Relaxed structures: Ti3Ru8Al5

In Ti3Ru8Al5, one Al atom in 10 (site 1 of 5) was replaced by Zn, Ge or Sn. All runs used one cell of 32 atoms, in which the atoms and the lattice relaxed.

Ti3Ru8Al5 (I4mm), relaxed in r2SCAN+D3(BJ):
{"group": "I4mm", "cell": {"a": 4.241, "c": 24.024}, "sites": [["Al", "2a", 0, 0, 0.0003], ["Al", "2a", 0, 0, 0.1259], ["Al", "2a", 0, 0, 0.25], ["Al", "2a", 0, 0, 0.3737], ["Al", "2a", 0, 0, 0.7503], ["Ru", "4b", 0, 0.5, 0.0626], ["Ru", "4b", 0, 0.5, 0.1888], ["Ru", "4b", 0, 0.5, 0.3114], ["Ru", "4b", 0, 0.5, 0.4374], ["Ti", "2a", 0, 0, 0.4987], ["Ti", "2a", 0, 0, 0.6264], ["Ti", "2a", 0, 0, 0.8744]]}

Ti3Ru8Al5 (I4mm), relaxed in HSE06:
{"group": "I4mm", "cell": {"a": 4.245, "c": 24.034}, "sites": [["Al", "2a", 0, 0, 0.0004], ["Al", "2a", 0, 0, 0.1261], ["Al", "2a", 0, 0, 0.25], ["Al", "2a", 0, 0, 0.3733], ["Al", "2a", 0, 0, 0.7505], ["Ru", "4b", 0, 0.5, 0.0624], ["Ru", "4b", 0, 0.5, 0.1885], ["Ru", "4b", 0, 0.5, 0.3116], ["Ru", "4b", 0, 0.5, 0.4375], ["Ti", "2a", 0, 0, 0.4983], ["Ti", "2a", 0, 0, 0.6267], ["Ti", "2a", 0, 0, 0.8744]]}

Zn substituting for Al (site 1 of 5) in Ti3Ru8Al5 (I4mm), 1 in 10, relaxed in r2SCAN:
32
Lattice="4.2585 4.2585 0 -4.2585 4.2585 0 2.1293 2.1293 12.0786" pbc="T T T"
Ti 2.129 2.129 0.039
Zn 4.259 4.259 0.004
Ti 2.129 6.388 0.036
Ru 0 2.139 1.522
Ru -2.12 4.258 1.522
Ru 2.12 4.259 1.522
Ru 0 6.378 1.522
Ti 0 4.259 3.032
Ti 4.259 4.259 3.03
Al 2.129 2.129 3.059
Al 2.129 6.388 3.059
Ru -0.001 2.129 4.557
Ru -2.129 4.258 4.557
Ru 2.129 4.259 4.557
Ru 0.001 6.388 4.557
Al 2.129 2.129 6.039
Al 0 4.259 6.033
Al 4.259 4.259 6.031
Al 2.129 6.388 6.04
Ru 2.13 4.26 7.514
Ru 0.001 6.388 7.514
Ru 4.257 6.387 7.514
Ru 2.129 8.516 7.514
Al 2.129 2.129 9.027
Ti 0 4.259 9.02
Ti 4.259 4.259 9.021
Al 2.129 6.388 9.034
Ru 2.129 4.259 10.56
Ru 0 6.388 10.56
Ru 4.258 6.388 10.56
Ru 2.13 8.517 10.56
Al 2.129 6.388 12.063

Zn substituting for Al (site 1 of 5) in Ti3Ru8Al5 (I4mm), 1 in 10, relaxed in PBEsol:
32
Lattice="4.241 4.241 0 -4.2411 4.2411 0 2.1205 2.1205 12.0364" pbc="T T T"
Ti 2.121 2.121 0.034
Zn 4.241 4.241 0.009
Ti 2.12 6.362 0.031
Ru 0 2.13 1.515
Ru -2.111 4.241 1.515
Ru 2.111 4.241 1.515
Ru 0 6.352 1.515
Al 2.121 2.121 3.04
Ti 0 4.241 3.021
Ti 4.241 4.241 3.015
Al 2.12 6.362 3.039
Ru -0.001 2.12 4.539
Ru -2.121 4.24 4.539
Ru 2.121 4.242 4.539
Ru 0.001 6.362 4.539
Al 2.121 2.121 6.018
Al 0 4.241 6.014
Al 4.241 4.241 6.012
Al 2.12 6.362 6.019
Ru 2.121 4.242 7.49
Ru 0.001 6.362 7.49
Ru 4.24 6.361 7.49
Ru 2.12 8.481 7.49
Al 2.121 2.121 9.001
Ti 0 4.241 8.995
Ti 4.241 4.241 8.995
Al 2.12 6.362 9.006
Ru 2.12 4.241 10.525
Ru -0.001 6.361 10.525
Ru 4.242 6.362 10.525
Ru 2.121 8.483 10.525
Al 2.12 6.362 12.024

Zn substituting for Al (site 1 of 5) in Ti3Ru8Al5 (I4mm), 1 in 10, relaxed in r2SCAN+D3(BJ):
32
Lattice="4.2384 4.2384 0 -4.2384 4.2384 0 2.1192 2.1192 12.0233" pbc="T T T"
Ti 2.119 2.119 0.037
Zn 4.238 4.238 0.004
Ti 2.119 6.358 0.034
Ru 0 2.128 1.515
Ru -2.11 4.238 1.515
Ru 2.11 4.239 1.515
Ru 0 6.348 1.515
Al 2.119 2.119 3.045
Ti 0 4.238 3.018
Ti 4.238 4.238 3.015
Al 2.119 6.358 3.044
Ru -0.001 2.119 4.537
Ru -2.119 4.238 4.537
Ru 2.119 4.239 4.537
Ru 0.001 6.358 4.537
Al 2.119 2.119 6.011
Al 0 4.238 6.006
Al 4.238 4.238 6.004
Al 2.119 6.358 6.012
Ru 2.12 4.239 7.48
Ru 0.001 6.358 7.48
Ru 4.237 6.357 7.48
Ru 2.119 8.476 7.48
Al 2.119 2.119 8.985
Ti 0 4.238 8.98
Ti 4.238 4.238 8.98
Al 2.119 6.358 8.993
Ru 2.119 4.239 10.512
Ru 0 6.357 10.512
Ru 4.238 6.358 10.512
Ru 2.119 8.477 10.512
Al 2.119 6.358 12.007

Zn substituting for Al (site 1 of 5) in Ti3Ru8Al5 (I4mm), 1 in 10, relaxed in HSE06:
32
Lattice="4.2426 4.2426 0 -4.2426 4.2426 0 2.1213 2.1213 12.037" pbc="T T T"
Ti 2.121 2.121 0.043
Ti 2.121 6.364 0.042
Ru 0 2.131 1.517
Ru -2.111 4.242 1.517
Ru 2.111 4.243 1.517
Ru 0 6.354 1.517
Ti 0 4.243 3.018
Ti 4.243 4.243 3.027
Al 2.121 2.121 3.063
Al 2.121 6.364 3.061
Ru -0.002 2.121 4.539
Ru -2.121 4.241 4.539
Ru 2.121 4.244 4.539
Ru 0.002 6.364 4.539
Al 2.121 2.121 6.016
Al 0 4.243 6.008
Al 4.243 4.243 6.005
Al 2.121 6.364 6.022
Ru 2.122 4.242 7.492
Ru -0.001 6.365 7.492
Ru 4.243 6.363 7.492
Ru 2.121 8.486 7.492
Al 2.121 2.121 8.995
Ti 0 4.243 8.981
Ti 4.243 4.243 8.982
Al 2.121 6.364 8.993
Ru 2.121 4.249 10.523
Ru 0.006 6.364 10.523
Ru 4.236 6.364 10.523
Ru 2.122 8.479 10.523
Zn 2.121 2.121 12.032
Al 2.121 6.364 12.02

Ge substituting for Al (site 1 of 5) in Ti3Ru8Al5 (I4mm), 1 in 10, relaxed in r2SCAN:
32
Lattice="4.2587 4.2587 0 -4.2588 4.2588 0 2.1294 2.1294 12.0756" pbc="T T T"
Ti 2.129 2.129 0.031
Ge 4.259 4.259 0.019
Ti 2.129 6.388 0.03
Ru -0.001 2.132 1.509
Ru -2.126 4.258 1.509
Ru 2.126 4.259 1.509
Ru 0 6.385 1.509
Al 2.129 2.129 3.05
Ti 0 4.259 3.043
Ti 4.259 4.259 3.043
Al 2.129 6.388 3.053
Ru 0.003 2.127 4.556
Ru -2.132 4.262 4.556
Ru 2.132 4.256 4.556
Ru -0.003 6.39 4.556
Al 2.129 2.129 6.045
Al 0 4.259 6.027
Al 4.259 4.259 6.029
Al 2.129 6.388 6.029
Ru 2.129 4.268 7.518
Ru 0.009 6.388 7.518
Ru 4.249 6.389 7.518
Ru 2.13 8.508 7.518
Al 2.129 2.129 8.988
Ti 0 4.259 9.016
Ti 4.259 4.259 9.016
Al 2.129 6.388 9.061
Ru 2.13 4.237 10.568
Ru -0.022 6.388 10.568
Ru 4.281 6.388 10.568
Ru 2.129 8.54 10.568
Al 2.129 6.388 12.052

Ge substituting for Al (site 1 of 5) in Ti3Ru8Al5 (I4mm), 1 in 10, relaxed in PBEsol:
32
Lattice="4.2414 4.2414 0 -4.2415 4.2415 0 2.1207 2.1207 12.0353" pbc="T T T"
Ti 2.121 2.121 0.026
Ge 4.241 4.241 0.022
Ti 2.121 6.362 0.025
Ru 0 2.124 1.504
Ru -2.118 4.241 1.504
Ru 2.118 4.242 1.504
Ru 0 6.359 1.504
Al 2.121 2.121 3.031
Ti 0 4.241 3.033
Ti 4.241 4.241 3.033
Al 2.121 6.362 3.034
Ru 0.002 2.118 4.539
Ru -2.123 4.244 4.539
Ru 2.123 4.239 4.539
Ru -0.003 6.364 4.539
Al 2.121 2.121 6.024
Al 0 4.241 6.009
Al 4.241 4.241 6.012
Al 2.121 6.362 6.009
Ru 2.12 4.25 7.493
Ru 0.009 6.362 7.493
Ru 4.232 6.363 7.493
Ru 2.121 8.474 7.493
Al 2.121 2.121 8.964
Ti 0 4.241 8.993
Ti 4.241 4.241 8.992
Al 2.121 6.362 9.032
Ru 2.121 4.22 10.533
Ru -0.021 6.363 10.533
Ru 4.263 6.362 10.533
Ru 2.12 8.504 10.533
Al 2.121 6.362 12.017

Ge substituting for Al (site 1 of 5) in Ti3Ru8Al5 (I4mm), 1 in 10, relaxed in r2SCAN+D3(BJ):
32
Lattice="4.2392 4.2392 0 -4.2392 4.2392 0 2.1196 2.1196 12.0193" pbc="T T T"
Ti 2.12 2.12 0.029
Ge 4.239 4.239 0.018
Ti 2.12 6.359 0.028
Ru 0 2.123 1.503
Ru -2.116 4.239 1.503
Ru 2.116 4.24 1.503
Ru 0 6.355 1.503
Al 2.12 2.12 3.035
Ti 0 4.239 3.029
Ti 4.239 4.239 3.029
Al 2.12 6.359 3.038
Ru 0.002 2.117 4.535
Ru -2.122 4.242 4.535
Ru 2.122 4.237 4.535
Ru -0.002 6.361 4.535
Al 2.12 2.12 6.016
Al 0 4.239 6
Al 4.239 4.239 6.002
Al 2.12 6.359 6.001
Ru 2.119 4.248 7.482
Ru 0.009 6.358 7.482
Ru 4.231 6.359 7.482
Ru 2.12 8.47 7.482
Al 2.12 2.12 8.949
Ti 0 4.239 8.975
Ti 4.239 4.239 8.975
Al 2.12 6.359 9.017
Ru 2.12 4.219 10.518
Ru -0.021 6.359 10.518
Ru 4.26 6.358 10.518
Ru 2.119 8.499 10.518
Al 2.12 6.359 11.996

Ge substituting for Al (site 1 of 5) in Ti3Ru8Al5 (I4mm), 1 in 10, relaxed in HSE06:
32
Lattice="4.2448 4.2448 0 -4.2447 4.2447 0 2.1224 2.1224 12.0124" pbc="T T T"
Ti 2.122 2.122 0.037
Ge 4.245 4.245 0.014
Ti 2.122 6.367 0.035
Ru -0.001 2.125 1.499
Ru -2.12 4.244 1.499
Ru 2.12 4.246 1.499
Ru 0.001 6.365 1.499
Al 2.122 2.122 3.042
Ti 0 4.245 3.025
Ti 4.245 4.245 3.025
Al 2.122 6.367 3.046
Ru 0.003 2.119 4.525
Ru -2.125 4.248 4.525
Ru 2.125 4.242 4.525
Ru -0.003 6.37 4.525
Al 2.122 2.122 6.014
Al 0 4.245 5.99
Al 4.245 4.245 5.993
Al 2.122 6.367 5.995
Ru 2.122 4.256 7.484
Ru 0.011 6.367 7.484
Ru 4.233 6.368 7.484
Ru 2.123 8.478 7.484
Al 2.122 2.122 8.938
Ti 0 4.245 8.962
Ti 4.245 4.245 8.962
Al 2.122 6.367 9.018
Ru 2.123 4.222 10.518
Ru -0.023 6.368 10.518
Ru 4.268 6.367 10.518
Ru 2.122 8.513 10.518
Al 2.122 6.367 11.984

Sn substituting for Al (site 1 of 5) in Ti3Ru8Al5 (I4mm), 1 in 10, relaxed in r2SCAN:
32
Lattice="4.2801 4.2801 0 -4.2801 4.2801 0 2.1401 2.1401 12.1278" pbc="T T T"
Sn 0 0 0
Ti 2.14 2.14 0.034
Ti 2.14 6.42 0.035
Ru 0.001 2.179 1.555
Ru -2.101 4.281 1.555
Ru 2.101 4.28 1.555
Ru -0.001 6.381 1.555
Al 2.14 2.14 3.083
Ti 0 4.28 3.09
Ti 4.28 4.28 3.085
Al 2.14 6.42 3.081
Ru -0.001 2.135 4.589
Ru -2.145 4.279 4.589
Ru 2.145 4.281 4.589
Ru 0.001 6.425 4.589
Al 2.14 2.14 6.061
Al 0 4.28 6.055
Al 4.28 4.28 6.059
Al 2.14 6.42 6.066
Ru 2.139 4.277 7.537
Ru -0.003 6.419 7.537
Ru 4.283 6.421 7.537
Ru 2.141 8.563 7.537
Al 2.14 2.14 9.039
Ti 0 4.28 9.039
Ti 4.28 4.28 9.038
Al 2.14 6.42 9.032
Ru 2.14 4.313 10.569
Ru 0.033 6.42 10.569
Ru 4.247 6.42 10.569
Ru 2.14 8.527 10.569
Al 2.14 6.42 12.118

Sn substituting for Al (site 1 of 5) in Ti3Ru8Al5 (I4mm), 1 in 10, relaxed in PBEsol:
32
Lattice="4.2622 4.2622 0 -4.2621 4.2621 0 2.1311 2.1311 12.0873" pbc="T T T"
Ti 2.131 2.131 0.029
Sn 4.262 4.262 0.005
Ti 2.131 6.393 0.03
Ru 0.001 2.171 1.551
Ru -2.091 4.263 1.551
Ru 2.091 4.262 1.551
Ru -0.001 6.353 1.551
Al 2.131 2.131 3.065
Ti 0 4.262 3.084
Ti 4.262 4.262 3.073
Al 2.131 6.393 3.062
Ru -0.001 2.126 4.572
Ru -2.137 4.261 4.572
Ru 2.137 4.264 4.572
Ru 0.001 6.399 4.572
Al 2.131 2.131 6.04
Al 0 4.262 6.037
Al 4.262 4.262 6.042
Al 2.131 6.393 6.045
Ru 2.13 4.259 7.512
Ru -0.003 6.392 7.512
Ru 4.266 6.394 7.512
Ru 2.132 8.528 7.512
Al 2.131 2.131 9.013
Ti 0 4.262 9.015
Ti 4.262 4.262 9.013
Al 2.131 6.393 9.003
Ru 2.131 4.295 10.534
Ru 0.033 6.393 10.534
Ru 4.229 6.393 10.534
Ru 2.131 8.491 10.534
Al 2.131 6.393 12.08

Sn substituting for Al (site 1 of 5) in Ti3Ru8Al5 (I4mm), 1 in 10, relaxed in r2SCAN+D3(BJ):
32
Lattice="4.2604 4.2604 0 -4.2604 4.2604 0 2.1302 2.1302 12.0716" pbc="T T T"
Sn 0 0 0
Ti 2.13 2.13 0.032
Ti 2.13 6.391 0.033
Ru 0.001 2.169 1.548
Ru -2.091 4.261 1.548
Ru 2.091 4.26 1.548
Ru 0 6.352 1.548
Al 2.13 2.13 3.069
Ti 0 4.26 3.077
Ti 4.26 4.26 3.069
Al 2.13 6.391 3.066
Ru -0.001 2.125 4.568
Ru -2.135 4.259 4.568
Ru 2.135 4.262 4.568
Ru 0.001 6.395 4.568
Al 2.13 2.13 6.033
Al 0 4.26 6.028
Al 4.26 4.26 6.031
Al 2.13 6.391 6.038
Ru 2.13 4.257 7.501
Ru -0.003 6.39 7.501
Ru 4.264 6.391 7.501
Ru 2.131 8.524 7.501
Al 2.13 2.13 8.998
Ti 0 4.26 8.998
Ti 4.26 4.26 8.996
Al 2.13 6.391 8.989
Ru 2.13 4.294 10.52
Ru 0.033 6.391 10.52
Ru 4.227 6.391 10.52
Ru 2.13 8.487 10.52
Al 2.13 6.391 12.062

Sn substituting for Al (site 1 of 5) in Ti3Ru8Al5 (I4mm), 1 in 10, relaxed in HSE06:
32
Lattice="4.2661 4.2661 0 -4.2661 4.2661 0 2.1331 2.1331 12.0637" pbc="T T T"
Ti 2.133 2.133 0.04
Ti 2.133 6.399 0.041
Ru 0 2.169 1.541
Ru -2.097 4.266 1.541
Ru 2.097 4.266 1.541
Ru 0 6.363 1.541
Al 2.133 2.133 3.074
Ti 0 4.266 3.069
Ti 4.266 4.266 3.067
Al 2.133 6.399 3.073
Ru 0 2.128 4.557
Ru -2.138 4.266 4.557
Ru 2.138 4.266 4.557
Ru 0 6.404 4.557
Al 2.133 2.133 6.031
Al 0 4.266 6.019
Al 4.266 4.266 6.022
Al 2.133 6.399 6.032
Ru 2.132 4.265 7.504
Ru -0.001 6.399 7.504
Ru 4.267 6.4 7.504
Ru 2.134 8.533 7.504
Al 2.133 2.133 8.987
Ti 0 4.266 8.985
Ti 4.266 4.266 8.985
Al 2.133 6.399 8.989
Ru 2.133 4.297 10.522
Ru 0.031 6.399 10.522
Ru 4.235 6.399 10.522
Ru 2.133 8.501 10.522
Al 2.133 6.399 12.049
Sn 2.133 2.133 12.059
